Relaxed structures: Cu2ZnSnS4

In Cu2ZnSnS4, one Sn atom in 4 was replaced by Si, Fe or Nb. All runs used one cell of 32 atoms, in which the atoms and the lattice relaxed.

Cu2ZnSnS4 (I-42m), relaxed in B3LYP:
{"group": "I-42m", "cell": {"a": 5.514, "c": 11.149}, "sites": [["Cu", "4d", 0, 0.5, 0.25], ["S", "8i", 0.2456, 0.2456, 0.1294], ["Sn", "2b", 0, 0, 0.5], ["Zn", "2a", 0, 0, 0]]}

Si substituting for Sn in Cu2ZnSnS4 (I-42m), 1 in 4, relaxed in r2SCAN:
{"group": "I-4m2", "cell": {"a": 7.578, "c": 21.536}, "sites": [["Cu", "16j", 0.2435, 0.2441, 0.1227], ["S", "8i", 0, 0.2335, 0.0586], ["S", "8i", 0, 0.2378, 0.8149], ["S", "8i", 0, 0.2481, 0.3201], ["S", "8i", 0, 0.2575, 0.567], ["Si", "2a", 0, 0, 0], ["Sn", "2b", 0, 0, 0.5], ["Sn", "2c", 0, 0.5, 0.25], ["Sn", "2d", 0, 0.5, 0.75], ["Zn", "4e", 0, 0, 0.2548], ["Zn", "4f", 0, 0.5, 0.5011]]}

Si substituting for Sn in Cu2ZnSnS4 (I-42m), 1 in 4, relaxed in PBEsol:
{"group": "I-4m2", "cell": {"a": 7.536, "c": 21.327}, "sites": [["Cu", "16j", 0.2435, 0.2443, 0.1227], ["S", "8i", 0, 0.2352, 0.0595], ["S", "8i", 0, 0.2361, 0.8158], ["S", "8i", 0, 0.2468, 0.3212], ["S", "8i", 0, 0.2593, 0.5679], ["Si", "2a", 0, 0, 0], ["Sn", "2b", 0, 0, 0.5], ["Sn", "2c", 0, 0.5, 0.25], ["Sn", "2d", 0, 0.5, 0.75], ["Zn", "4e", 0, 0, 0.255], ["Zn", "4f", 0, 0.5, 0.5009]]}

Si substituting for Sn in Cu2ZnSnS4 (I-42m), 1 in 4, relaxed in B3LYP:
{"group": "I-4m2", "cell": {"a": 7.727, "c": 22.149}, "sites": [["Cu", "16j", 0.2436, 0.2446, 0.1229], ["S", "8i", 0, 0.2306, 0.0572], ["S", "8i", 0, 0.2417, 0.8136], ["S", "8i", 0, 0.2501, 0.3178], ["S", "8i", 0, 0.2541, 0.5654], ["Si", "2a", 0, 0, 0], ["Sn", "2b", 0, 0, 0.5], ["Sn", "2c", 0, 0.5, 0.25], ["Sn", "2d", 0, 0.5, 0.75], ["Zn", "4e", 0, 0, 0.2539], ["Zn", "4f", 0, 0.5, 0.5018]]}

Si substituting for Sn in Cu2ZnSnS4 (I-42m), 1 in 4, relaxed in HSE06:
{"group": "I-4m2", "cell": {"a": 7.614, "c": 21.765}, "sites": [["Cu", "16j", 0.2429, 0.2444, 0.1228], ["S", "8i", 0, 0.2317, 0.0577], ["S", "8i", 0, 0.2408, 0.8138], ["S", "8i", 0, 0.2501, 0.3185], ["S", "8i", 0, 0.2545, 0.5659], ["Si", "2a", 0, 0, 0], ["Sn", "2b", 0, 0, 0.5], ["Sn", "2c", 0, 0.5, 0.25], ["Sn", "2d", 0, 0.5, 0.75], ["Zn", "4e", 0, 0, 0.2544], ["Zn", "4f", 0, 0.5, 0.5015]]}

Fe substituting for Sn in Cu2ZnSnS4 (I-42m), 1 in 4, spin-polarized, relaxed in r2SCAN:
{"group": "I-4m2", "cell": {"a": 7.589, "c": 21.608}, "sites": [["Cu", "16j", 0.243, 0.2488, 0.1224], ["Fe", "2a", 0, 0, 0], ["S", "8i", 0, 0.241, 0.8166], ["S", "8i", 0, 0.244, 0.3179], ["S", "8i", 0, 0.2445, 0.0617], ["S", "8i", 0, 0.2587, 0.5664], ["Sn", "2b", 0, 0, 0.5], ["Sn", "2c", 0, 0.5, 0.25], ["Sn", "2d", 0, 0.5, 0.75], ["Zn", "4e", 0, 0, 0.2513], ["Zn", "4f", 0, 0.5, 0.0029]]}

Fe substituting for Sn in Cu2ZnSnS4 (I-42m), 1 in 4, spin-polarized, relaxed in PBEsol:
{"group": "I-4m2", "cell": {"a": 7.54, "c": 21.323}, "sites": [["Cu", "16j", 0.2424, 0.2479, 0.1222], ["Fe", "2a", 0, 0, 0], ["S", "8i", 0, 0.2381, 0.8173], ["S", "8i", 0, 0.241, 0.0612], ["S", "8i", 0, 0.2436, 0.3199], ["S", "8i", 0, 0.2611, 0.5671], ["Sn", "2b", 0, 0, 0.5], ["Sn", "2c", 0, 0.5, 0.25], ["Sn", "2d", 0, 0.5, 0.75], ["Zn", "4e", 0, 0, 0.2524], ["Zn", "4f", 0, 0.5, 0.0034]]}

Nb substituting for Sn in Cu2ZnSnS4 (I-42m), 1 in 4, spin-polarized, relaxed in r2SCAN:
{"group": "I-4m2", "cell": {"a": 7.659, "c": 21.474}, "sites": [["Cu", "16j", 0.2465, 0.2484, 0.1238], ["Nb", "2a", 0, 0, 0], ["S", "8i", 0, 0.2408, 0.816], ["S", "8i", 0, 0.2447, 0.3178], ["S", "8i", 0, 0.2527, 0.0632], ["S", "8i", 0, 0.2575, 0.5667], ["Sn", "2b", 0, 0, 0.5], ["Sn", "2c", 0, 0.5, 0.25], ["Sn", "2d", 0, 0.5, 0.75], ["Zn", "4e", 0, 0, 0.2517], ["Zn", "4f", 0, 0.5, 0.0005]]}

Nb substituting for Sn in Cu2ZnSnS4 (I-42m), 1 in 4, spin-polarized, relaxed in PBEsol:
{"group": "I-4m2", "cell": {"a": 7.611, "c": 21.299}, "sites": [["Cu", "16j", 0.2468, 0.2474, 0.8761], ["Nb", "2a", 0, 0, 0], ["S", "8i", 0, 0.236, 0.8164], ["S", "8i", 0, 0.2433, 0.3201], ["S", "8i", 0, 0.2493, 0.0639], ["S", "8i", 0, 0.2614, 0.5675], ["Sn", "2b", 0, 0, 0.5], ["Sn", "2c", 0, 0.5, 0.25], ["Sn", "2d", 0, 0.5, 0.75], ["Zn", "4e", 0, 0, 0.2533], ["Zn", "4f", 0, 0.5, 0.0007]]}

Nb substituting for Sn in Cu2ZnSnS4 (I-42m), 1 in 4, spin-polarized, relaxed in B3LYP:
{"group": "I-4m2", "cell": {"a": 7.809, "c": 22.098}, "sites": [["Cu", "16j", 0.247, 0.2491, 0.124], ["Nb", "2a", 0, 0, 0], ["S", "8i", 0, 0.2451, 0.8146], ["S", "8i", 0, 0.2472, 0.3154], ["S", "8i", 0, 0.2511, 0.0614], ["S", "8i", 0, 0.2531, 0.565], ["Sn", "2b", 0, 0, 0.5], ["Sn", "2c", 0, 0.5, 0.25], ["Sn", "2d", 0, 0.5, 0.75], ["Zn", "4e", 0, 0, 0.251], ["Zn", "4f", 0, 0.5, 0.0006]]}

Nb substituting for Sn in Cu2ZnSnS4 (I-42m), 1 in 4, spin-polarized, relaxed in HSE06:
{"group": "I-4m2", "cell": {"a": 7.696, "c": 21.686}, "sites": [["Cu", "16j", 0.2465, 0.249, 0.124], ["Nb", "2a", 0, 0, 0], ["S", "8i", 0, 0.2444, 0.815], ["S", "8i", 0, 0.2471, 0.3161], ["S", "8i", 0, 0.2515, 0.0619], ["S", "8i", 0, 0.2537, 0.5656], ["Sn", "2b", 0, 0, 0.5], ["Sn", "2c", 0, 0.5, 0.25], ["Sn", "2d", 0, 0.5, 0.75], ["Zn", "4e", 0, 0, 0.2512], ["Zn", "4f", 0, 0.5, 0]]}
